Relaxed structures: Ag3CuCl4

In Ag3CuCl4, every Cl atom was replaced by Br or I. Each began in the structure of Ag3CuCl4, and the atoms and the lattice relaxed within its symmetry.

Ag3CuBr4 (R-3m), held on the lattice of Ag3CuCl4, relaxed in PBE:
{"group": "R-3m", "cell": {"a": 3.837, "c": 38.949}, "sites": [["Ag", "3b", 0, 0, 0.5], ["Ag", "6c", 0, 0, 0.2534], ["Br", "6c", 0, 0, 0.1233], ["Br", "6c", 0, 0, 0.3692], ["Cu", "3a", 0, 0, 0]]}
